Relaxed structures: Ta2O5

Films of Ta2O5 with (001) faces were cut to different thicknesses. Each has the bulk's composition, and bare surfaces. The in-plane lattice was held at the bulk's, and all atoms relaxed.

The (001) surface of Ta2O5 (C2/c), 5.4 Å film, relaxed in HSE06 (VASP):
14
Lattice="6.857 -0.0043 0 -1.7291 4.5565 0 0 0 18.1275" pbc="T T F"
O 1.088 2.767 6.425
O 3.361 4.15 7.139
Ta 1.401 4.061 7.527
O -0.584 4.528 7.683
Ta 4.823 3.498 8.141
O 3.406 1.611 8.285
O 5.956 2.062 8.853
O 1.613 3.416 9.274
O 4.163 3.867 9.842
Ta 2.747 1.981 9.987
O 1.296 0.955 10.444
Ta 6.168 1.417 10.6
O 4.208 1.329 10.988
O -0.376 2.716 11.702

The (001) surface of Ta2O5 (C2/c), 8.1 Å film, relaxed in HSE06 (VASP):
21
Lattice="6.857 -0.0043 0 -1.7291 4.5565 0 0 0 20.8134" pbc="T T F"
O 3.184 0.699 5.816
O 3.345 3.756 7.15
O -0.445 3.922 7.435
Ta 1.5 4.467 7.353
Ta 4.862 3.071 8.063
O 3.501 1.478 8.443
O 5.999 1.655 8.851
O 1.622 3.323 9.225
O 4.332 3.635 9.753
Ta 2.656 2.254 10.221
O 1.44 0.805 10.407
Ta 6.426 1.078 10.592
O 4.256 1 11.06
O -0.366 2.568 11.588
O 2.593 2.969 11.962
O 4.58 4.493 12.371
Ta 4.234 0.226 12.751
O 0.783 4.388 13.378
Ta -1.033 3.505 13.461
O 4.914 1.745 13.664
O -1.523 4.125 14.997

The (001) surface of Ta2O5 (C2/c), 8.1 Å film, relaxed in PBEsol (VASP):
21
Lattice="6.8657 0.0001 0 -1.7284 4.5547 0 0 0 20.8134" pbc="T T F"
O 3.181 0.729 5.835
O 3.319 3.741 7.156
O -0.46 3.926 7.445
Ta 1.482 4.465 7.375
Ta 4.85 3.063 8.067
O 3.496 1.473 8.469
O 6.006 1.64 8.822
O 1.607 3.325 9.244
O 4.329 3.629 9.768
Ta 2.658 2.246 10.238
O 1.454 0.775 10.407
Ta 6.444 1.078 10.576
O 4.276 1.003 11.046
O -0.352 2.582 11.57
O 2.612 2.957 11.991
O 4.601 4.497 12.345
Ta 4.261 0.235 12.747
Ta -1.015 3.517 13.438
O 0.796 4.403 13.369
O 4.957 1.757 13.658
O -1.536 4.15 14.978

The (001) surface of Ta2O5 (C2/c), 10.7 Å film, relaxed in HSE06 (VASP):
28
Lattice="6.857 -0.0043 0 -1.7291 4.5565 0 0 0 23.4993" pbc="T T F"
O 3.134 0.774 5.805
O 3.324 3.887 7.137
Ta 3.199 0.024 7.359
O -0.488 4.081 7.472
Ta 4.818 3.237 8.087
O 3.48 1.594 8.443
O 5.951 1.805 8.852
O 1.629 3.382 9.186
O 4.289 3.814 9.774
Ta 2.592 2.267 10.223
O 1.294 0.946 10.428
Ta 6.231 1.201 10.604
O 4.271 1.213 11.083
O -0.466 2.797 11.599
O 2.399 3.149 11.9
O 6.249 0.173 12.416
Ta 4.289 0.184 12.895
O 2.368 0.444 13.072
Ta -0.658 3.679 13.276
O 4.501 2.128 13.725
O 0.304 2.565 14.313
O 2.839 4.137 14.647
O -1.547 4.352 15.056
Ta 3.973 2.705 15.412
O 2.421 1.866 16.027
Ta 0.463 1.366 16.14
O 5.467 2.055 16.363
O 0.528 0.616 17.694

The (001) surface of Ta2O5 (C2/c), 10.7 Å film, relaxed in PBEsol (VASP):
28
Lattice="6.8657 0.0001 0 -1.7284 4.5547 0 0 0 23.4993" pbc="T T F"
O 3.125 0.771 5.811
O 3.308 3.876 7.149
Ta 3.186 0.019 7.382
O -0.501 4.088 7.495
Ta 4.811 3.229 8.103
O 3.481 1.59 8.459
O 5.96 1.786 8.835
O 1.611 3.372 9.195
O 4.28 3.799 9.802
Ta 2.592 2.254 10.238
O 1.3 0.912 10.435
Ta 6.242 1.193 10.601
O 4.276 1.213 11.079
O -0.456 2.802 11.585
O 2.396 3.144 11.915
O 6.258 0.179 12.42
Ta 4.291 0.199 12.899
O 2.368 0.48 13.064
Ta -0.653 3.693 13.261
O 4.526 2.148 13.698
O 0.328 2.575 14.304
O 2.845 4.16 14.665
O -1.542 4.356 15.04
Ta 3.994 2.717 15.396
O 2.44 1.858 16.004
Ta 0.482 1.373 16.118
O 5.497 2.07 16.35
O 0.543 0.621 17.689

The (001) surface of Ta2O5 (C2/c), 13.4 Å film, relaxed in HSE06 (VASP):
35
Lattice="6.857 -0.0043 0 -1.7291 4.5565 0 0 0 26.1852" pbc="T T F"
O 3.177 0.68 5.788
O 3.387 3.847 7.142
Ta 1.518 4.52 7.358
O -0.441 4.005 7.471
Ta 4.865 3.16 8.078
O 3.538 1.537 8.427
O 6.011 1.736 8.874
O 1.674 3.313 9.158
O 4.34 3.736 9.775
Ta 2.642 2.245 10.243
O 1.353 0.894 10.446
Ta 6.297 1.095 10.599
O 4.314 1.158 11.086
O -0.423 2.689 11.618
O 2.455 3.156 11.868
O 6.302 0.061 12.442
Ta 4.235 0.237 12.917
O 2.342 0.268 13.093
Ta -0.783 3.546 13.268
O 4.644 2.038 13.743
O 0.342 2.354 14.317
O 2.805 3.914 14.567
O -1.452 4.182 15.099
Ta 3.963 2.815 15.586
O 2.668 1.393 15.739
Ta 0.806 1.549 15.942
O 5.403 1.533 16.41
O 0.822 2.99 17.028
O 3.751 3.484 17.312
O 0.606 0.424 17.758
Ta 5.393 0.754 18.107
O 3.675 0.354 18.714
Ta 0.138 3.997 18.827
O -0.814 2.253 19.043
O 1.445 0.022 20.398
